Computed properties of Mg2Cd2SiGeO8 (Imm2)

Mg2Cd2SiGeO8 was built from MgZnSiO4 (Imma; itself made from Mg2SiO4 by substitution) by replacing 50% of the Si by Ge in an ordered pattern, then replacing Zn by Cd.

Method
The geometry is from PBEsol (VASP, 520 eV cutoff) under symmetry constraints. Single-point runs followed with the hybrid HSE06@PBE (GPAW). Values from the machine-learned potential MACE-MPA-0 follow a separate relaxation.

Computing times, on virtual CPUs of a shared server
Method | k-points | One run
PBEsol (VASP) | 7×7×7 | not given
HSE06@PBE (GPAW) | 4×4×4 | 24 min on 8 CPUs
MACE-MPA-0 | n/a | under 1 s on 1 CPU
One run is the wall time to compute the 14-atom cell from scratch, at fixed geometry with those k-points, plus any analysis of its bands, orbitals and charges, which differs between methods.

Structure
The crystal is orthorhombic, Imm2 (No. 44), with a = 5.902 Å, b = 6.158 Å, c = 8.507 Å. Its sites are O 4c (0.263, 0, 0.481), 4d (0, 0.285, 0.751), 4c (0.252, 0, 0.012), 4d (0, 0.230, 0.257); Mg 4d (0, 0.252, 0.500); Ge 2a (0, 0, 0.131); Si 2b (1/2, 0, 0.370); Cd 4c (0.246, 0, 0.748). Mg has 6 O at 2.07 to 2.20 Å; Cd has 6 O at 2.24 to 2.28 Å; Si has 4 O at 1.67 to 1.69 Å.

Stability
At 0 K, MACE-MPA-0 finds no imaginary vibration at the zone centre.

Properties
Property | Method and value
Band gap (eV) | PBEsol gives 1.71, HSE06@PBE gives 3.44
Formation energy (eV/atom) | PBEsol gives −2.073, MACE-MPA-0 gives −2.133
Volume per atom (Å³) | PBEsol gives 11.04, MACE-MPA-0 gives 11.40
Bulk modulus (GPa) | MACE-MPA-0 gives 157
Harmonic-mean electron mass (m_e) | PBEsol gives 0.274
Harmonic-mean hole mass (m_e) | PBEsol gives 1.05

In PBEsol the gap is direct; the valence edge is mainly O p; the conduction edge is mainly O s and Cd s.